Computed properties of MnCo2TiO6 (R3)

This crystal was modelled from MnNi2TiO6 (R3; itself made from NiTiO3 by substitution) by replacing Ni by Co.

VASP relaxed the cell in PBEsol, with PBE PAW potentials (O, Ti_sv, Mn_pv, Co), a 520 eV cutoff, Gaussian smearing of 0.1 eV. A copy was also relaxed with the machine-learned potential PET-OMat-S.

Computing times, on virtual CPUs of a shared server
Method | k-points | One run
PBEsol (VASP) | 8×8×8 | 4.7 min on 8 CPUs
PET-OMat-S | n/a | under 1 s on 1 CPU
One run is the wall time to compute the 10-atom cell from scratch, at fixed geometry with those k-points, plus any analysis of its bands, orbitals and charges, which differs between methods.

PBEsol often misses the gap of magnetic compounds like this one. The formation energy's elemental references include antiferromagnetic fcc Mn. Bulk MnCo2TiO6 was computed with one antiparallel order, which can lower its symmetry. At its relaxed geometry under PBEsol, the parallel order ends about 170 meV per magnetic atom higher, and no other order was tried.

Method | Formation energy (eV/atom) | Spin moment per atom (μB) | Volume per atom (Å³) | Bulk modulus (GPa)
PBEsol | −1.807 | 0.30 | 9.48 | n/a
PET-OMat-S | n/a | n/a | 10.33 | 165

It has no band gap in PBEsol, and the states at the Fermi level are mainly Co d.

At 0 K, PET-OMat-S finds no imaginary vibration in a supercell of 80 atoms.

The crystal is trigonal (R3). Its primitive cell in POSCAR format:
MnCo2TiO6
1.0
2.4425 1.4102 4.5895
-2.4425 1.4102 4.5895
0 -2.8204 4.5895
O Ti Mn Co
6 1 1 2
Direct
0.7601 0.0569 0.4454
0.0569 0.4454 0.7601
0.4454 0.7601 0.0569
0.2325 0.9376 0.5714
0.9376 0.5714 0.2325
0.5714 0.2325 0.9376
0.1499 0.1499 0.1499
0.8486 0.8486 0.8486
0.3496 0.3496 0.3496
0.648 0.648 0.648